Computed properties of Co3Cu3Ni2 (P2/m)

Co3Cu3Ni2 was modelled from Co3Ni5 (P2/m) by replacing 60% of the Ni by Cu in an ordered pattern.

How was it computed?
We optimised the atoms and lattice with plane-wave PBEsol in our DFT code, keeping the symmetry. We then ran the hybrid HSE06 (our DFT code) on the result. For comparison we relaxed it with the machine-learned potential SevenNet-l3i5.

Computing times, on virtual CPUs of a shared AMD EPYC server
Method | k-points | One run
PBEsol (our DFT code) | 8×10×7 | 2.1 min on 2 CPUs
r2SCAN (VASP) | 8×10×7 | not given
SCAN+rVV10 (VASP) | 8×10×7 | not given
HSE06 (our DFT code) | 7×8×6 | 13 min on 12 CPUs
SevenNet-l3i5 | n/a | under 1 s on 1 CPU
PBEsol+DMFT (w2dynamics) | 10×8×8 | not given
One run is the wall time to compute the 8-atom cell from scratch, at fixed geometry with those k-points, plus any analysis of its bands, orbitals and charges, which differs between methods. DMFT's k-points and times are for primitive cells, which can have fewer atoms, and one run covers its bands and all the iterations of its loop.

HSE06 tends to make a metal's bands too wide and its moments too large, so a GGA is often nearer to measurement. Bulk Co3Cu3Ni2 was computed with parallel spins. At its relaxed geometry under PBEsol, the lower of two antiparallel starts ends about 40 meV per magnetic atom higher, and no other order was tried. A review of the runs doubts the formation energy from HSE06 (our DFT code), as the run may have ended in a false, metastable or unconverged electronic or spin state.

Where are the atoms?
The crystal is monoclinic (P2/m). Its primitive cell in JSON:
{"lattice_angstrom": [[4.9641, 0.0, 0.0221], [0.0, 3.4976, 0.0], [-2.4058, 0.0, 4.9385]], "species": ["Co", "Co", "Co", "Cu", "Cu", "Cu", "Ni", "Ni"], "fractional": [[0.0, 0.0, 0.0], [0.1159, 0.5, 0.7497], [0.8841, 0.5, 0.2503], [0.5, 0.0, 0.0], [0.2506, 0.0, 0.4987], [0.7494, 0.0, 0.5013], [0.3747, 0.5, 0.2459], [0.6253, 0.5, 0.7541]]}

What is known of its stability?
At 0 K, SevenNet-l3i5 finds no imaginary vibration in a supercell of 64 atoms. In PBEsol it is unstable against its elements.

What does the calculation predict?
Property | PBEsol | HSE06 | SevenNet-l3i5
Formation energy (eV/atom) | 0.114 | n/a | 0.058
Spin moment per atom (μB) | 0.74 | 0.91 | n/a
Volume per atom (Å³) | 10.74 | n/a | 11.14
Bulk modulus (GPa) | n/a | n/a | 193

It has no band gap in PBEsol, and the states at the Fermi level are mainly Co d and Ni d. It has none in HSE06 either. Dynamical mean-field theory (PBEsol+DMFT in w2dynamics; U = 7.3 eV and J = 0.88 eV on Co d; U = 8.5 eV and J = 0.93 eV on Ni d) describes the paramagnet at 600 K. Such results depend on U and J. The paramagnet is a metal whose quasiparticles are damped, so its mass enhancement is rough. It has a mass enhancement of 3.1 and unscreened d moments of up to 1.2 μB.